Computed properties of BaCu2PAs (I4mm)

The starting structure is that of SrCu2As2 (I4/mmm), with half of the As replaced by P and Sr replaced by Ba in one ordered arrangement.

VASP relaxed the cell in PBEsol, with PBE PAW potentials (P, Cu, As, Ba_sv), a 500 eV cutoff, Gaussian smearing of 0.1 eV. A copy was also relaxed with the machine-learned potential PET-MAD-S 1.6.

Computing times, on virtual CPUs of a shared server
Method | k-points | One run
PBEsol (VASP) | 10×10×10 | not given
r2SCAN (GPAW) | 10×10×10 | 5.6 min on 4 CPUs
PET-MAD-S 1.6 | n/a | under 1 s on 1 CPU
One run is the wall time to compute the 5-atom cell from scratch, at fixed geometry with those k-points, plus any analysis of its bands, orbitals and charges, which differs between methods.

The density of states is a broadened average over interpolated bands, and can be 20% or more from the value at the Fermi level itself. The formation energy's elemental references include orthorhombic P.

The crystal is tetragonal (I4mm). Its primitive cell in fractional coordinates:
a, b, c = 4.088, 4.088, 6.461 Å; α, β, γ = 108.44°, 108.44°, 90°
P 0.6467 0.6467 0.2935
Cu 0.2447 0.7447 0.4894
Cu 0.7447 0.2447 0.4894
As 0.361 0.361 0.722
Ba 0.0029 0.0029 0.0057

At 0 K, PET-MAD-S 1.6 finds no imaginary vibration in a supercell of 40 atoms.

Property | Method and value
Formation energy (eV/atom) | PBEsol gives −0.540, PET-MAD-S 1.6 gives −0.641
Volume per atom (Å³) | PBEsol gives 19.31, PET-MAD-S 1.6 gives 19.98
Bulk modulus (GPa) | PET-MAD-S 1.6 gives 65
Density of states at E_F (states/eV per atom) | PBEsol gives 0.47

It has no band gap in PBEsol.